Y3CrB7 (Cmcm)

The starting structure is that of Y3WB7 (Cmcm), with W replaced by Cr.

Method
VASP relaxed the atoms and the lattice in PBE, with PBE PAW potentials (B, Cr_pv, Y_sv), a 520 eV cutoff, Gaussian smearing of 0.1 eV and 8×8×3 k-points along the computed cell's own vectors. The spins are collinear and spin–orbit coupling is left out, so no moment has an orbital part. An atom's moment is the part within a sphere round it, so the atoms' moments needn't add up to the cell's. In a test, such moments on V to Ni lay typically 0.2 to 0.4 μB from measured ordered moments. In a test, a search of spin orders like the one below ended with antiparallel spins for three in four known antiferromagnets, and with parallel ones for seven in eight ferromagnets.

Computing times, on virtual CPUs of a shared Intel Xeon server
Method | k-points | Work | Runs | Total CPU time
PBE (VASP) | 8×8×3 | 1 cell of 22 atoms, relaxed | 3 | 2.5 h
A total includes any relaxation, mostly from another method's geometry, and further runs for band edges, spin states, other properties or references, whose cells and meshes can differ.

The PBE formation energy is against the pure elements, each relaxed by the same method, and has no fitted corrections. In a test on known compounds, such values lay typically 0.05 eV per atom from measured enthalpies, and over 0.18 in one case of ten. It doesn't show whether the crystal is stable against other compounds.

Structure
The crystal is orthorhombic (Cmcm). Its 22-atom cell in JSON:
{"lattice_angstrom": [[-3.4406, 0.0, 0.0], [-1.7203, 7.9124, 0.0], [0.0, 0.0, -9.3488]], "species": ["B", "B", "B", "B", "B", "B", "B", "B", "B", "B", "B", "B", "B", "B", "Cr", "Cr", "Y", "Y", "Y", "Y", "Y", "Y"], "fractional": [[0.5402, 0.9196, 0.25], [0.4598, 0.0804, 0.75], [0.5213, 0.9574, 0.5965], [0.4787, 0.0426, 0.4035], [0.4787, 0.0426, 0.0965], [0.5213, 0.9574, 0.9035], [0.6307, 0.7385, 0.6515], [0.3693, 0.2615, 0.3485], [0.727, 0.5459, 0.5322], [0.273, 0.4541, 0.4678], [0.273, 0.4541, 0.0322], [0.727, 0.5459, 0.9678], [0.6307, 0.7385, 0.8485], [0.3693, 0.2615, 0.1515], [0.0533, 0.8935, 0.75], [0.9467, 0.1065, 0.25], [0.8951, 0.2098, 0.56], [0.1049, 0.7902, 0.44], [0.7589, 0.4822, 0.25], [0.2411, 0.5178, 0.75], [0.8951, 0.2098, 0.94], [0.1049, 0.7902, 0.06]]}

Spin moments in μB, in the same order of atoms:
PBE: −0.01 −0.01 −0.01 −0.01 −0.01 −0.01 −0.01 −0.01 0.00 0.00 0.00 0.00 −0.01 −0.01 1.10 1.10 −0.05 −0.05 −0.08 −0.08 −0.05 −0.05

Results
Property | Method and value
Net spin moment of the 22-atom cell | PBE gives 1.59 μB
Formation energy | PBE gives −0.603 eV/atom
Volume | PBE gives 11.57 Å³ per atom

In PBE the state given has parallel spins, and no gap or one of under 0.1 eV. Its spins started with sizes of 3 μB on Cr. The crystal was first relaxed from a start with parallel spins, and one other pattern of signs was then tried at that geometry. The first state is the one given. The other had antiparallel spins that cancel, and lay 6 meV per atom of Cr above it. So small a difference leaves the true order open. The relaxation kept the symmetry of the atoms and their starting spins. Any distortions of under 0.02 Å were then averaged out.